Computed properties of SrRuO3 (P21/m)

The starting structure is a calculated one from the Alexandria database (agm003129129).

Our DFT code relaxed the cell in HSE06, with our DFT code's soft PAW datasets, plane waves to 420 eV, Gaussian smearing of 0.02 eV. A copy was also relaxed with r2SCAN (our DFT code) and the machine-learned potential MACE-MPA-0.

Computing times, on virtual CPUs of a shared AMD EPYC server
Method | k-points | One run
HSE06 (our DFT code) | 4×7×4 | 97 s on 2 CPUs
r2SCAN (our DFT code) | 4×7×4 | 52 s on 1 CPU
SCAN+rVV10 (VASP) | 4×7×4 | not given
rSCAN (VASP) | 4×7×4 | not given
HSEsol (our DFT code) | 3×5×3 | 55 s on 1 CPU
MACE-MPA-0 | n/a | under 1 s on 1 CPU
One run is the wall time to compute the 10-atom cell from scratch, at fixed geometry with those k-points, plus any analysis of its bands, orbitals and charges, which differs between methods. Semilocal runs correct the energies, forces and stresses of HSEsol (our DFT code) for a coarse k-mesh, and a single run's time leaves them out.

Property | Method and value
Band gap (eV) | HSE06 gives 1.51, r2SCAN gives 0.81
Formation energy (eV/atom) | HSE06 gives −1.748, r2SCAN gives −1.952, MACE-MPA-0 gives −1.863
Volume per atom (Å³) | HSE06 gives 12.41, r2SCAN gives 12.54, MACE-MPA-0 gives 13.56
Bulk modulus (GPa) | HSE06 gives 142, r2SCAN gives 143, MACE-MPA-0 gives 119
Shear modulus (GPa) | HSE06 gives 74, r2SCAN gives 73, MACE-MPA-0 gives 49

A sample of this composition has been made, with a cell that fits Pnma (Kunkemöller et al., 2016).

At 0 K, PBEsol in our DFT code finds no imaginary vibration at the zone centre.

The crystal is monoclinic (P21/m). Its primitive cell in extended XYZ format, in Å:
10
Lattice="6.1902 0 -0.0141 0 3.1722 0 -1.5602 0 6.3242" pbc="T T T"
O -0.372 2.379 5.681
O 5.002 0.793 0.629
O 2.185 2.379 5.147
O 2.445 0.793 1.164
O 4.159 2.379 2.608
O 0.471 0.793 3.702
Sr 0.471 2.379 1.884
Sr 4.159 0.793 4.427
Ru 3.732 2.379 0.811
Ru 0.898 0.793 5.499

Sr has 8 O at 2.41 to 2.63 Å; Ru has 6 O at 1.85 to 2.07 Å.